CdNi3O4 (P1)

The starting structure is that of CdPd3O4 (Pm-3n), with Pd replaced by Ni.

VASP relaxed the atoms and the lattice in PBE+U, with PBE PAW potentials (O, Ni_pv, Cd), a 520 eV cutoff, Gaussian smearing of 0.05 eV, U = 6.2 eV on Ni d and 4×4×4 k-points along the computed cell's own vectors. r2SCAN was run once at that geometry, with no U, from the same starting spins. The spins are collinear and spin–orbit coupling is left out, so no moment has an orbital part. An atom's moment is the part within a sphere round it, so the atoms' moments needn't add up to the cell's. In a test, such moments on V to Ni lay typically 0.2 to 0.4 μB from measured ordered moments. In a test, a search of spin orders like the one below ended with antiparallel spins for three in four known antiferromagnets, and with parallel ones for seven in eight ferromagnets.

Computing times, on virtual CPUs of a shared Intel Xeon server
Method | k-points | Work | Runs | Total CPU time
PBE+U (VASP) | 4×4×4 | 1 cell of 16 atoms, relaxed | 24 | 16 h
r2SCAN (VASP) | 4×4×4 | 1 cell of 16 atoms, fixed geometry | 1 | 4.2 h
A total includes any relaxation, mostly from another method's geometry, and further runs for band edges, spin states, other properties or references, whose cells and meshes can differ.

The relaxed crystal lies within 0.1 Å of the higher symmetry Ccc2. In a test of crystals so near a higher symmetry, about one in twenty had stopped over 1 meV per atom short of its minimum. The PBE+U formation energy is against the pure elements, each relaxed by the same method but with no U on Ni. It includes the fitted corrections of Wang et al. (2021) that the Materials Project uses: −0.687 eV for each O and −2.541 eV for each Ni. In a test on known compounds, such values lay typically 0.05 eV per atom from measured enthalpies, and over 0.18 in one case of ten. It doesn't show whether the crystal is stable against other compounds.

Net spin moment of the 16-atom cell: PBE+U gives 0.00 μB, r2SCAN gives 1.00 μB
Formation energy: PBE+U gives −0.945 eV/atom
Volume: PBE+U gives 11.48 Å³ per atom

In PBE+U the state given has antiparallel spins that cancel, and a gap at the computed k-points. Its spins started with sizes of 3 μB on Ni. The crystal was first relaxed from a start with parallel spins, and two other patterns of signs were then tried at that geometry. The lower lay 84 meV per atom of Ni below the first state, so it was relaxed in its turn and was taken further. The first had parallel spins, with a net moment of 10.69 μB for this cell. An order that wasn't tried may lie lower. While the symmetry was kept, the lowest of these states had partly filled d levels and no gap. So it was relaxed again with no symmetry, which lets the d orbitals fill otherwise. That lowered it by 44 meV per atom, and gave the structure and values here. The orders weren't compared again. Any distortions of under 0.02 Å were then averaged out. The crystal started in the space group Pm-3n and ended in P1. That change may belong to this one state at 0 K, and need not be seen in a sample. r2SCAN reached another spin state than PBE+U did.

The crystal is triclinic (P1). Its 16-atom cell in JSON:
{"lattice_angstrom": [[5.6729, 0.0809, 0.0154], [0.0811, 5.6728, -0.0098], [0.0154, -0.0097, 5.7104]], "species": ["O", "O", "O", "O", "O", "O", "O", "O", "Ni", "Ni", "Ni", "Ni", "Ni", "Ni", "Cd", "Cd"], "fractional": [[0.7562, 0.2359, 0.2238], [0.2364, 0.241, 0.7774], [0.2403, 0.7606, 0.2225], [0.7668, 0.7585, 0.7783], [0.2659, 0.7398, 0.723], [0.7407, 0.7347, 0.2778], [0.2565, 0.2598, 0.2783], [0.7368, 0.2575, 0.7226], [0.7516, 0.9982, 0.4985], [0.5019, 0.7481, 0.9988], [0.0006, 0.4996, 0.7396], [0.9995, 0.4988, 0.2385], [0.249, 0.9988, 0.4997], [0.4992, 0.2503, 0.9978], [0.4997, 0.4969, 0.4943], [0.0011, 0.9997, 0.9966]]}

Spin moments in μB, in the same order of atoms:
PBE+U: −0.05 −0.06 0.06 0.04 0.06 0.03 −0.04 −0.02 1.74 1.75 −1.74 −1.74 1.74 −1.76 0.00 0.00
r2SCAN: −0.06 0.00 −0.02 −0.06 −0.02 −0.06 −0.02 −0.06 −1.37 0.82 0.93 0.73 −0.56 0.80 0.00 0.00